Relaxed structures: BaZnGa

Films of BaZnGa with (11-20) faces were cut to different thicknesses. Each has the bulk's composition, and bare surfaces. The in-plane lattice was held at the bulk's, and all atoms relaxed.

The (11-20) surface of BaZnGa (P63/mmc), 4.4 Å film, relaxed in r2SCAN:
12
Lattice="10.3334 0 0 0 7.596 0 0 0 15.1769" pbc="T T F"
Ba 0 3.798 6.37
Ba 5.167 3.798 6.37
Zn 7.75 1.09 6.649
Ga 2.583 1.313 6.604
Ga 7.75 6.283 6.604
Zn 2.583 6.506 6.649
Zn 2.583 2.708 8.528
Zn 7.75 4.888 8.528
Ga 7.75 2.485 8.573
Ga 2.583 5.111 8.573
Ba 0 0 8.807
Ba 5.167 0 8.807

The (11-20) surface of BaZnGa (P63/mmc), 4.4 Å film, relaxed in PBEsol:
12
Lattice="10.0424 0 0 0 7.5409 0 0 0 15.1769" pbc="T T F"
Ba 0 3.77 6.388
Ba 5.021 3.77 6.388
Zn 7.532 1.103 6.621
Ga 2.511 1.314 6.579
Ga 7.532 6.227 6.579
Zn 2.511 6.438 6.621
Ga 7.532 2.457 8.598
Zn 2.511 2.668 8.556
Zn 7.532 4.873 8.556
Ga 2.511 5.084 8.598
Ba 0 0 8.789
Ba 5.021 0 8.789

The (11-20) surface of BaZnGa (P63/mmc), 4.4 Å film, relaxed in r2SCAN+SOC:
12
Lattice="10.3286 0 0 0 7.5953 0 0 0 15.1769" pbc="T T F"
Ba 0 3.798 6.37
Ba 5.164 3.798 6.37
Ga 2.582 1.312 6.603
Ga 7.746 6.283 6.603
Zn 7.746 1.091 6.651
Zn 2.582 6.505 6.651
Zn 2.582 2.707 8.526
Zn 7.746 4.888 8.526
Ga 7.746 2.486 8.574
Ga 2.582 5.109 8.574
Ba 0 0 8.807
Ba 5.164 0 8.807

The (11-20) surface of BaZnGa (P63/mmc), 6.5 Å film, relaxed in r2SCAN:
18
Lattice="10.3334 0 0 0 7.596 0 0 0 17.3537" pbc="T T F"
Ba 0 3.798 6.433
Ba 5.167 3.798 6.433
Ga 2.583 1.352 6.556
Ga 7.75 6.244 6.556
Zn 7.75 1.123 6.691
Zn 2.583 6.473 6.691
Ba 0 0 8.677
Ba 5.167 0 8.677
Zn 2.583 2.545 8.677
Ga 7.75 2.638 8.677
Ga 2.583 4.958 8.677
Zn 7.75 5.051 8.677
Zn 7.75 1.123 10.663
Zn 2.583 6.473 10.663
Ga 2.583 1.352 10.797
Ga 7.75 6.244 10.797
Ba 0 3.798 10.92
Ba 5.167 3.798 10.92

The (11-20) surface of BaZnGa (P63/mmc), 6.5 Å film, relaxed in PBEsol:
18
Lattice="10.0424 0 0 0 7.5409 0 0 0 17.3537" pbc="T T F"
Ga 2.511 1.324 6.549
Ba 0 3.77 6.452
Ba 5.021 3.77 6.452
Ga 7.532 6.217 6.549
Zn 7.532 1.15 6.654
Zn 2.511 6.391 6.654
Ba 0 0 8.677
Ba 5.021 0 8.677
Zn 2.511 2.511 8.677
Ga 7.532 2.62 8.677
Ga 2.511 4.921 8.677
Zn 7.532 5.03 8.677
Zn 7.532 1.15 10.7
Zn 2.511 6.391 10.7
Ga 2.511 1.324 10.804
Ga 7.532 6.217 10.804
Ba 0 3.77 10.902
Ba 5.021 3.77 10.902

The (11-20) surface of BaZnGa (P63/mmc), 6.5 Å film, relaxed in r2SCAN+SOC:
18
Lattice="10.3286 0 0 0 7.5953 0 0 0 17.3537" pbc="T T F"
Ba 0 3.798 6.433
Ba 5.164 3.798 6.433
Ga 2.582 1.351 6.556
Ga 7.746 6.244 6.556
Zn 7.746 1.123 6.692
Zn 2.582 6.472 6.692
Ba 0 0 8.677
Ba 5.164 0 8.677
Zn 2.582 2.544 8.677
Ga 7.746 2.638 8.677
Ga 2.582 4.957 8.677
Zn 7.746 5.051 8.677
Zn 7.746 1.123 10.662
Zn 2.582 6.472 10.662
Ga 2.582 1.351 10.798
Ga 7.746 6.244 10.798
Ba 0 3.798 10.921
Ba 5.164 3.798 10.921

The (11-20) surface of BaZnGa (P63/mmc), 8.7 Å film, relaxed in r2SCAN:
24
Lattice="10.3334 0 0 0 7.596 0 0 0 19.5306" pbc="T T F"
Ba 0 3.798 6.396
Ba 5.167 3.798 6.396
Ga 2.583 1.421 6.512
Ga 7.75 6.175 6.512
Zn 7.75 1.02 6.8
Zn 2.583 6.576 6.8
Ba 0 0 8.714
Ba 5.167 0 8.714
Zn 2.583 2.485 8.712
Ga 7.75 2.645 8.66
Ga 2.583 4.951 8.66
Zn 7.75 5.111 8.712
Zn 7.75 1.313 10.818
Ba 0 3.798 10.817
Ba 5.167 3.798 10.817
Zn 2.583 6.283 10.818
Ga 2.583 1.153 10.87
Ga 7.75 6.443 10.87
Zn 2.583 2.778 12.731
Zn 7.75 4.818 12.731
Ga 7.75 2.377 13.019
Ga 2.583 5.219 13.019
Ba 0 0 13.135
Ba 5.167 0 13.135

The (11-20) surface of BaZnGa (P63/mmc), 8.7 Å film, relaxed in PBEsol:
24
Lattice="10.0424 0 0 0 7.5409 0 0 0 19.5306" pbc="T T F"
Ga 2.511 1.404 6.512
Ba 0 3.77 6.457
Ba 5.021 3.77 6.457
Ga 7.532 6.137 6.512
Zn 7.532 1.04 6.779
Zn 2.511 6.501 6.779
Ba 0 0 8.716
Ba 5.021 0 8.716
Zn 2.511 2.462 8.725
Ga 7.532 2.626 8.672
Ga 2.511 4.915 8.672
Zn 7.532 5.079 8.725
Zn 7.532 1.308 10.806
Ba 0 3.77 10.814
Ba 5.021 3.77 10.814
Zn 2.511 6.233 10.806
Ga 2.511 1.144 10.858
Ga 7.532 6.397 10.858
Zn 2.511 2.731 12.751
Zn 7.532 4.81 12.751
Ga 7.532 2.366 13.018
Ga 2.511 5.175 13.018
Ba 0 0 13.074
Ba 5.021 0 13.074

The (11-20) surface of BaZnGa (P63/mmc), 8.7 Å film, relaxed in r2SCAN+SOC:
24
Lattice="10.3286 0 0 0 7.5953 0 0 0 19.5306" pbc="T T F"
Ba 0 3.798 6.397
Ba 5.164 3.798 6.397
Ga 2.582 1.42 6.513
Ga 7.746 6.175 6.513
Zn 7.746 1.02 6.801
Zn 2.582 6.575 6.801
Ba 0 0 8.714
Ba 5.164 0 8.714
Zn 2.582 2.484 8.712
Ga 7.746 2.645 8.661
Ga 2.582 4.95 8.661
Zn 7.746 5.111 8.712
Zn 7.746 1.313 10.819
Ba 0 3.798 10.816
Ba 5.164 3.798 10.816
Zn 2.582 6.282 10.819
Ga 2.582 1.153 10.87
Ga 7.746 6.443 10.87
Zn 2.582 2.778 12.73
Zn 7.746 4.818 12.73
Ga 7.746 2.378 13.018
Ga 2.582 5.218 13.018
Ba 0 0 13.134
Ba 5.164 0 13.134

The (11-20) surface of BaZnGa (P63/mmc), 10.9 Å film, relaxed in r2SCAN:
30
Lattice="10.3334 0 0 0 7.596 0 0 0 21.7075" pbc="T T F"
Ba 0 3.798 6.426
Ba 5.167 3.798 6.426
Ga 2.583 1.367 6.597
Ga 7.75 6.229 6.597
Zn 7.75 1.06 6.789
Zn 2.583 6.536 6.789
Ba 0 0 8.715
Ba 5.167 0 8.715
Zn 2.583 2.566 8.721
Ga 7.75 2.595 8.684
Ga 2.583 5.001 8.684
Zn 7.75 5.03 8.721
Ga 2.583 1.229 10.854
Zn 7.75 1.277 10.854
Ba 0 3.798 10.854
Ba 5.167 3.798 10.854
Zn 2.583 6.319 10.854
Ga 7.75 6.367 10.854
Ba 0 0 12.993
Ba 5.167 0 12.993
Zn 2.583 2.566 12.986
Ga 7.75 2.595 13.023
Ga 2.583 5.001 13.023
Zn 7.75 5.03 12.986
Zn 7.75 1.06 14.919
Zn 2.583 6.536 14.919
Ga 2.583 1.367 15.11
Ga 7.75 6.229 15.11
Ba 0 3.798 15.281
Ba 5.167 3.798 15.281

The (11-20) surface of BaZnGa (P63/mmc), 10.9 Å film, relaxed in PBEsol:
30
Lattice="10.0424 0 0 0 7.5409 0 0 0 21.7075" pbc="T T F"
Ba 0 3.77 6.473
Ba 5.021 3.77 6.473
Ga 2.511 1.36 6.595
Ga 7.532 6.181 6.595
Zn 7.532 1.077 6.765
Zn 2.511 6.464 6.765
Ba 0 0 8.742
Ba 5.021 0 8.742
Zn 2.511 2.542 8.73
Ga 7.532 2.569 8.705
Ga 2.511 4.972 8.705
Zn 7.532 4.998 8.73
Ga 2.511 1.235 10.854
Zn 7.532 1.261 10.854
Ba 0 3.77 10.854
Ba 5.021 3.77 10.854
Zn 2.511 6.28 10.854
Ga 7.532 6.306 10.854
Ba 0 0 12.965
Ba 5.021 0 12.965
Zn 2.511 2.542 12.978
Ga 7.532 2.569 13.003
Ga 2.511 4.972 13.003
Zn 7.532 4.998 12.978
Zn 7.532 1.077 14.943
Zn 2.511 6.464 14.943
Ga 2.511 1.36 15.113
Ga 7.532 6.181 15.113
Ba 0 3.77 15.234
Ba 5.021 3.77 15.234

The (11-20) surface of BaZnGa (P63/mmc), 10.9 Å film, relaxed in r2SCAN+SOC:
30
Lattice="10.3286 0 0 0 7.5953 0 0 0 21.7075" pbc="T T F"
Ba 0 3.798 6.423
Ba 5.164 3.798 6.423
Ga 2.582 1.369 6.6
Ga 7.746 6.227 6.6
Zn 7.746 1.061 6.785
Zn 2.582 6.534 6.785
Ba 0 0 8.714
Ba 5.164 0 8.714
Zn 2.582 2.566 8.722
Ga 7.746 2.593 8.683
Ga 2.582 5.002 8.683
Zn 7.746 5.029 8.722
Ga 2.582 1.228 10.854
Zn 7.746 1.278 10.854
Ba 0 3.798 10.854
Ba 5.164 3.798 10.854
Zn 2.582 6.318 10.854
Ga 7.746 6.367 10.854
Ba 0 0 12.993
Ba 5.164 0 12.993
Zn 2.582 2.566 12.985
Ga 7.746 2.593 13.024
Ga 2.582 5.002 13.024
Zn 7.746 5.029 12.985
Zn 7.746 1.061 14.923
Zn 2.582 6.534 14.923
Ga 2.582 1.369 15.107
Ga 7.746 6.227 15.107
Ba 0 3.798 15.284
Ba 5.164 3.798 15.284
